Relaxed structures: HfTaNbIr

In HfTaNbIr, every Ir atom was replaced by Cu or Au. Each began in the structure of HfTaNbIr, and the atoms and the lattice relaxed within its symmetry.

HfTaNbIr (F-43m), relaxed in PBEsol (our DFT code):
{"group": "F-43m", "cell": {"a": 6.469}, "sites": [["Hf", "4a", 0, 0, 0], ["Ir", "4d", 0.25, 0.25, 0.75], ["Nb", "4c", 0.25, 0.25, 0.25], ["Ta", "4b", 0, 0, 0.5]]}

HfTaNbIr (F-43m), relaxed in LDA (GPAW):
{"group": "F-43m", "cell": {"a": 6.415}, "sites": [["Hf", "4a", 0, 0, 0], ["Ir", "4d", 0.25, 0.25, 0.75], ["Nb", "4c", 0.25, 0.25, 0.25], ["Ta", "4b", 0, 0, 0.5]]}

HfTaNbIr (F-43m), relaxed in OFR2 (VASP):
{"group": "F-43m", "cell": {"a": 6.476}, "sites": [["Hf", "4a", 0, 0, 0], ["Ir", "4d", 0.25, 0.25, 0.75], ["Nb", "4c", 0.25, 0.25, 0.25], ["Ta", "4b", 0, 0, 0.5]]}

HfTaNbIr (F-43m), relaxed in rSCAN (VASP):
{"group": "F-43m", "cell": {"a": 6.514}, "sites": [["Hf", "4a", 0, 0, 0], ["Ir", "4d", 0.25, 0.25, 0.75], ["Nb", "4c", 0.25, 0.25, 0.25], ["Ta", "4b", 0, 0, 0.5]]}

HfTaNbIr (F-43m), relaxed in HSE06 (our DFT code):
{"group": "F-43m", "cell": {"a": 6.503}, "sites": [["Hf", "4a", 0, 0, 0], ["Ir", "4d", 0.25, 0.25, 0.75], ["Nb", "4c", 0.25, 0.25, 0.25], ["Ta", "4b", 0, 0, 0.5]]}

HfTaNbIr (F-43m), relaxed in HSEsol+SOC (our DFT code):
{"group": "F-43m", "cell": {"a": 6.46}, "sites": [["Hf", "4a", 0, 0, 0], ["Ir", "4d", 0.25, 0.25, 0.75], ["Nb", "4c", 0.25, 0.25, 0.25], ["Ta", "4b", 0, 0, 0.5]]}

HfTaNbCu (F-43m), relaxed in PBEsol (our DFT code):
{"group": "F-43m", "cell": {"a": 6.46}, "sites": [["Cu", "4d", 0.25, 0.25, 0.75], ["Hf", "4a", 0, 0, 0], ["Nb", "4c", 0.25, 0.25, 0.25], ["Ta", "4b", 0, 0, 0.5]]}

HfTaNbCu (F-43m), relaxed in LDA (GPAW):
{"group": "F-43m", "cell": {"a": 6.399}, "sites": [["Cu", "4d", 0.25, 0.25, 0.75], ["Hf", "4a", 0, 0, 0], ["Nb", "4c", 0.25, 0.25, 0.25], ["Ta", "4b", 0, 0, 0.5]]}

HfTaNbCu (F-43m), relaxed in OFR2 (VASP):
{"group": "F-43m", "cell": {"a": 6.47}, "sites": [["Cu", "4d", 0.25, 0.25, 0.75], ["Hf", "4a", 0, 0, 0], ["Nb", "4c", 0.25, 0.25, 0.25], ["Ta", "4b", 0, 0, 0.5]]}

HfTaNbCu (F-43m), relaxed in rSCAN (VASP):
{"group": "F-43m", "cell": {"a": 6.511}, "sites": [["Cu", "4d", 0.25, 0.25, 0.75], ["Hf", "4a", 0, 0, 0], ["Nb", "4c", 0.25, 0.25, 0.25], ["Ta", "4b", 0, 0, 0.5]]}

HfTaNbCu (F-43m), relaxed in HSE06 (our DFT code):
{"group": "F-43m", "cell": {"a": 6.525}, "sites": [["Cu", "4d", 0.25, 0.25, 0.75], ["Hf", "4a", 0, 0, 0], ["Nb", "4c", 0.25, 0.25, 0.25], ["Ta", "4b", 0, 0, 0.5]]}

HfTaNbCu (F-43m), relaxed in HSEsol+SOC (our DFT code):
{"group": "F-43m", "cell": {"a": 6.463}, "sites": [["Cu", "4d", 0.25, 0.25, 0.75], ["Hf", "4a", 0, 0, 0], ["Nb", "4c", 0.25, 0.25, 0.25], ["Ta", "4b", 0, 0, 0.5]]}

HfTaNbAu (F-43m), relaxed in PBEsol (our DFT code):
{"group": "F-43m", "cell": {"a": 6.594}, "sites": [["Au", "4d", 0.25, 0.25, 0.75], ["Hf", "4a", 0, 0, 0], ["Nb", "4c", 0.25, 0.25, 0.25], ["Ta", "4b", 0, 0, 0.5]]}

HfTaNbAu (F-43m), relaxed in LDA (GPAW):
{"group": "F-43m", "cell": {"a": 6.544}, "sites": [["Au", "4d", 0.25, 0.25, 0.75], ["Hf", "4a", 0, 0, 0], ["Nb", "4c", 0.25, 0.25, 0.25], ["Ta", "4b", 0, 0, 0.5]]}

HfTaNbAu (F-43m), relaxed in OFR2 (VASP):
{"group": "F-43m", "cell": {"a": 6.6}, "sites": [["Au", "4d", 0.25, 0.25, 0.75], ["Hf", "4a", 0, 0, 0], ["Nb", "4c", 0.25, 0.25, 0.25], ["Ta", "4b", 0, 0, 0.5]]}

HfTaNbAu (F-43m), relaxed in rSCAN (VASP):
{"group": "F-43m", "cell": {"a": 6.644}, "sites": [["Au", "4d", 0.25, 0.25, 0.75], ["Hf", "4a", 0, 0, 0], ["Nb", "4c", 0.25, 0.25, 0.25], ["Ta", "4b", 0, 0, 0.5]]}

HfTaNbAu (F-43m), relaxed in HSE06 (our DFT code):
{"group": "F-43m", "cell": {"a": 6.645}, "sites": [["Au", "4d", 0.25, 0.25, 0.75], ["Hf", "4a", 0, 0, 0], ["Nb", "4c", 0.25, 0.25, 0.25], ["Ta", "4b", 0, 0, 0.5]]}

HfTaNbAu (F-43m), relaxed in HSEsol+SOC (our DFT code):
{"group": "F-43m", "cell": {"a": 6.583}, "sites": [["Au", "4d", 0.25, 0.25, 0.75], ["Hf", "4a", 0, 0, 0], ["Nb", "4c", 0.25, 0.25, 0.25], ["Ta", "4b", 0, 0, 0.5]]}

HfTaNbCu (F-43m), held on the lattice of HfTaNbIr, relaxed in r2SCAN (our DFT code):
{"group": "F-43m", "cell": {"a": 6.511}, "sites": [["Cu", "4d", 0.25, 0.25, 0.75], ["Hf", "4a", 0, 0, 0], ["Nb", "4c", 0.25, 0.25, 0.25], ["Ta", "4b", 0, 0, 0.5]]}

HfTaNbCu (F-43m), held on the lattice of HfTaNbIr, relaxed in PBEsol (our DFT code):
{"group": "F-43m", "cell": {"a": 6.469}, "sites": [["Cu", "4d", 0.25, 0.25, 0.75], ["Hf", "4a", 0, 0, 0], ["Nb", "4c", 0.25, 0.25, 0.25], ["Ta", "4b", 0, 0, 0.5]]}

HfTaNbCu (F-43m), held on the lattice of HfTaNbIr, relaxed in LDA (GPAW):
{"group": "F-43m", "cell": {"a": 6.415}, "sites": [["Cu", "4d", 0.25, 0.25, 0.75], ["Hf", "4a", 0, 0, 0], ["Nb", "4c", 0.25, 0.25, 0.25], ["Ta", "4b", 0, 0, 0.5]]}

HfTaNbCu (F-43m), held on the lattice of HfTaNbIr, relaxed in OFR2 (VASP):
{"group": "F-43m", "cell": {"a": 6.476}, "sites": [["Cu", "4d", 0.25, 0.25, 0.75], ["Hf", "4a", 0, 0, 0], ["Nb", "4c", 0.25, 0.25, 0.25], ["Ta", "4b", 0, 0, 0.5]]}

HfTaNbCu (F-43m), held on the lattice of HfTaNbIr, relaxed in rSCAN (VASP):
{"group": "F-43m", "cell": {"a": 6.514}, "sites": [["Cu", "4d", 0.25, 0.25, 0.75], ["Hf", "4a", 0, 0, 0], ["Nb", "4c", 0.25, 0.25, 0.25], ["Ta", "4b", 0, 0, 0.5]]}

HfTaNbCu (F-43m), held on the lattice of HfTaNbIr, relaxed in HSE06 (our DFT code):
{"group": "F-43m", "cell": {"a": 6.503}, "sites": [["Cu", "4d", 0.25, 0.25, 0.75], ["Hf", "4a", 0, 0, 0], ["Nb", "4c", 0.25, 0.25, 0.25], ["Ta", "4b", 0, 0, 0.5]]}

HfTaNbCu (F-43m), held on the lattice of HfTaNbIr, relaxed in HSEsol+SOC (our DFT code):
{"group": "F-43m", "cell": {"a": 6.46}, "sites": [["Cu", "4d", 0.25, 0.25, 0.75], ["Hf", "4a", 0, 0, 0], ["Nb", "4c", 0.25, 0.25, 0.25], ["Ta", "4b", 0, 0, 0.5]]}
